Relaxed structures: CdHg2ZnTe4

Biaxial strain was applied to CdHg2ZnTe4 in the (001) plane. Positive strain is tensile. The atoms and the rest of the lattice relaxed, so that the only stress is the imposed one.

CdHg2ZnTe4 (I-4), relaxed in HSE06 (VASP):
{"group": "I-4", "cell": {"a": 6.453, "c": 12.923}, "sites": [["Cd", "2b", 0, 0, 0.5], ["Hg", "2a", 0, 0, 0], ["Hg", "2c", 0, 0.5, 0.25], ["Te", "8g", 0.2385, 0.2615, 0.6299], ["Zn", "2d", 0, 0.5, 0.75]]}

CdHg2ZnTe4 (I-4), relaxed in SOGGA (VASP):
{"group": "I-4", "cell": {"a": 6.363, "c": 12.738}, "sites": [["Cd", "2b", 0, 0, 0.5], ["Hg", "2a", 0, 0, 0], ["Hg", "2c", 0, 0.5, 0.25], ["Te", "8g", 0.2372, 0.2621, 0.6302], ["Zn", "2d", 0, 0.5, 0.75]]}

CdHg2ZnTe4 (I-4), -1.6% biaxial strain in the (001) plane, relaxed in HSE06 (VASP):
{"group": "I-4", "cell": {"a": 6.35, "c": 13.178}, "sites": [["Cd", "2b", 0, 0, 0.5], ["Hg", "2a", 0, 0, 0], ["Hg", "2c", 0, 0.5, 0.25], ["Te", "8g", 0.2382, 0.2615, 0.6299], ["Zn", "2d", 0, 0.5, 0.75]]}

CdHg2ZnTe4 (I-4), -1.6% biaxial strain in the (001) plane, relaxed in PBEsol (VASP):
{"group": "I-4", "cell": {"a": 6.29, "c": 13.063}, "sites": [["Cd", "2b", 0, 0, 0.5], ["Hg", "2a", 0, 0, 0], ["Hg", "2c", 0, 0.5, 0.25], ["Te", "8g", 0.2367, 0.2621, 0.6301], ["Zn", "2d", 0, 0.5, 0.75]]}

CdHg2ZnTe4 (I-4), -1.6% biaxial strain in the (001) plane, relaxed in r2SCAN (VASP):
{"group": "I-4", "cell": {"a": 6.348, "c": 13.169}, "sites": [["Cd", "2b", 0, 0, 0.5], ["Hg", "2a", 0, 0, 0], ["Hg", "2c", 0, 0.5, 0.25], ["Te", "8g", 0.2363, 0.2625, 0.6302], ["Zn", "2d", 0, 0.5, 0.75]]}

CdHg2ZnTe4 (I-4), -1.6% biaxial strain in the (001) plane, relaxed in SOGGA (VASP):
{"group": "I-4", "cell": {"a": 6.262, "c": 13.006}, "sites": [["Cd", "2b", 0, 0, 0.5], ["Hg", "2a", 0, 0, 0], ["Hg", "2c", 0, 0.5, 0.25], ["Te", "8g", 0.2369, 0.2621, 0.6302], ["Zn", "2d", 0, 0.5, 0.75]]}

CdHg2ZnTe4 (I-4), -0.8% biaxial strain in the (001) plane, relaxed in HSE06 (VASP):
{"group": "I-4", "cell": {"a": 6.401, "c": 13.051}, "sites": [["Cd", "2b", 0, 0, 0.5], ["Hg", "2a", 0, 0, 0], ["Hg", "2c", 0, 0.5, 0.25], ["Te", "8g", 0.2383, 0.2615, 0.6299], ["Zn", "2d", 0, 0.5, 0.75]]}

CdHg2ZnTe4 (I-4), -0.8% biaxial strain in the (001) plane, relaxed in PBEsol (VASP):
{"group": "I-4", "cell": {"a": 6.341, "c": 12.93}, "sites": [["Cd", "2b", 0, 0, 0.5], ["Hg", "2a", 0, 0, 0], ["Hg", "2c", 0, 0.5, 0.25], ["Te", "8g", 0.2368, 0.2621, 0.6301], ["Zn", "2d", 0, 0.5, 0.75]]}

CdHg2ZnTe4 (I-4), -0.8% biaxial strain in the (001) plane, relaxed in r2SCAN (VASP):
{"group": "I-4", "cell": {"a": 6.399, "c": 13.037}, "sites": [["Cd", "2b", 0, 0, 0.5], ["Hg", "2a", 0, 0, 0], ["Hg", "2c", 0, 0.5, 0.25], ["Te", "8g", 0.2364, 0.2625, 0.6303], ["Zn", "2d", 0, 0.5, 0.75]]}

CdHg2ZnTe4 (I-4), -0.8% biaxial strain in the (001) plane, relaxed in SOGGA (VASP):
{"group": "I-4", "cell": {"a": 6.313, "c": 12.873}, "sites": [["Cd", "2b", 0, 0, 0.5], ["Hg", "2a", 0, 0, 0], ["Hg", "2c", 0, 0.5, 0.25], ["Te", "8g", 0.237, 0.2621, 0.6302], ["Zn", "2d", 0, 0.5, 0.75]]}

CdHg2ZnTe4 (I-4), +0.8% biaxial strain in the (001) plane, relaxed in HSE06 (VASP):
{"group": "I-4", "cell": {"a": 6.504, "c": 12.793}, "sites": [["Cd", "2b", 0, 0, 0.5], ["Hg", "2a", 0, 0, 0], ["Hg", "2c", 0, 0.5, 0.25], ["Te", "8g", 0.2385, 0.7386, 0.8701], ["Zn", "2d", 0, 0.5, 0.75]]}

CdHg2ZnTe4 (I-4), +0.8% biaxial strain in the (001) plane, relaxed in PBEsol (VASP):
{"group": "I-4", "cell": {"a": 6.443, "c": 12.66}, "sites": [["Cd", "2b", 0, 0, 0.5], ["Hg", "2a", 0, 0, 0], ["Hg", "2c", 0, 0.5, 0.25], ["Te", "8g", 0.237, 0.262, 0.6301], ["Zn", "2d", 0, 0.5, 0.75]]}

CdHg2ZnTe4 (I-4), +0.8% biaxial strain in the (001) plane, relaxed in r2SCAN (VASP):
{"group": "I-4", "cell": {"a": 6.502, "c": 12.767}, "sites": [["Cd", "2b", 0, 0, 0.5], ["Hg", "2a", 0, 0, 0], ["Hg", "2c", 0, 0.5, 0.25], ["Te", "8g", 0.2365, 0.2625, 0.6303], ["Zn", "2d", 0, 0.5, 0.75]]}

CdHg2ZnTe4 (I-4), +0.8% biaxial strain in the (001) plane, relaxed in SOGGA (VASP):
{"group": "I-4", "cell": {"a": 6.414, "c": 12.602}, "sites": [["Cd", "2b", 0, 0, 0.5], ["Hg", "2a", 0, 0, 0], ["Hg", "2c", 0, 0.5, 0.25], ["Te", "8g", 0.2373, 0.2621, 0.6302], ["Zn", "2d", 0, 0.5, 0.75]]}

CdHg2ZnTe4 (I-4), +1.6% biaxial strain in the (001) plane, relaxed in HSE06 (VASP):
{"group": "I-4", "cell": {"a": 6.556, "c": 12.664}, "sites": [["Cd", "2b", 0, 0, 0.5], ["Hg", "2a", 0, 0, 0], ["Hg", "2c", 0, 0.5, 0.25], ["Te", "8g", 0.2386, 0.7387, 0.8701], ["Zn", "2d", 0, 0.5, 0.75]]}

CdHg2ZnTe4 (I-4), +1.6% biaxial strain in the (001) plane, relaxed in PBEsol (VASP):
{"group": "I-4", "cell": {"a": 6.495, "c": 12.524}, "sites": [["Cd", "2b", 0, 0, 0.5], ["Hg", "2a", 0, 0, 0], ["Hg", "2c", 0, 0.5, 0.25], ["Te", "8g", 0.2371, 0.262, 0.6301], ["Zn", "2d", 0, 0.5, 0.75]]}

CdHg2ZnTe4 (I-4), +1.6% biaxial strain in the (001) plane, relaxed in r2SCAN (VASP):
{"group": "I-4", "cell": {"a": 6.554, "c": 12.631}, "sites": [["Cd", "2b", 0, 0, 0.5], ["Hg", "2a", 0, 0, 0], ["Hg", "2c", 0, 0.5, 0.25], ["Te", "8g", 0.2366, 0.2625, 0.6303], ["Zn", "2d", 0, 0.5, 0.75]]}

CdHg2ZnTe4 (I-4), +1.6% biaxial strain in the (001) plane, relaxed in SOGGA (VASP):
{"group": "I-4", "cell": {"a": 6.465, "c": 12.464}, "sites": [["Cd", "2b", 0, 0, 0.5], ["Hg", "2a", 0, 0, 0], ["Hg", "2c", 0, 0.5, 0.25], ["Te", "8g", 0.2374, 0.262, 0.6302], ["Zn", "2d", 0, 0.5, 0.75]]}

CdHg2ZnTe4 (I-4), +1.6% biaxial strain in the (001) plane, other dimensions held, relaxed in HSE06 (VASP):
{"group": "I-4", "cell": {"a": 6.556, "c": 12.923}, "sites": [["Cd", "2b", 0, 0, 0.5], ["Hg", "2a", 0, 0, 0], ["Hg", "2c", 0, 0.5, 0.25], ["Te", "8g", 0.2387, 0.7388, 0.8702], ["Zn", "2d", 0, 0.5, 0.75]]}

CdHg2ZnTe4 (I-4), +1.6% biaxial strain in the (001) plane, other dimensions held, relaxed in PBEsol (VASP):
{"group": "I-4", "cell": {"a": 6.495, "c": 12.796}, "sites": [["Cd", "2b", 0, 0, 0.5], ["Hg", "2a", 0, 0, 0], ["Hg", "2c", 0, 0.5, 0.25], ["Te", "8g", 0.2372, 0.2619, 0.6301], ["Zn", "2d", 0, 0.5, 0.75]]}

CdHg2ZnTe4 (I-4), +1.6% biaxial strain in the (001) plane, other dimensions held, relaxed in r2SCAN (VASP):
{"group": "I-4", "cell": {"a": 6.554, "c": 12.904}, "sites": [["Cd", "2b", 0, 0, 0.5], ["Hg", "2a", 0, 0, 0], ["Hg", "2c", 0, 0.5, 0.25], ["Te", "8g", 0.2366, 0.2624, 0.6302], ["Zn", "2d", 0, 0.5, 0.75]]}

CdHg2ZnTe4 (I-4), +1.6% biaxial strain in the (001) plane, other dimensions held, relaxed in SOGGA (VASP):
{"group": "I-4", "cell": {"a": 6.465, "c": 12.738}, "sites": [["Cd", "2b", 0, 0, 0.5], ["Hg", "2a", 0, 0, 0], ["Hg", "2c", 0, 0.5, 0.25], ["Te", "8g", 0.2376, 0.262, 0.6301], ["Zn", "2d", 0, 0.5, 0.75]]}
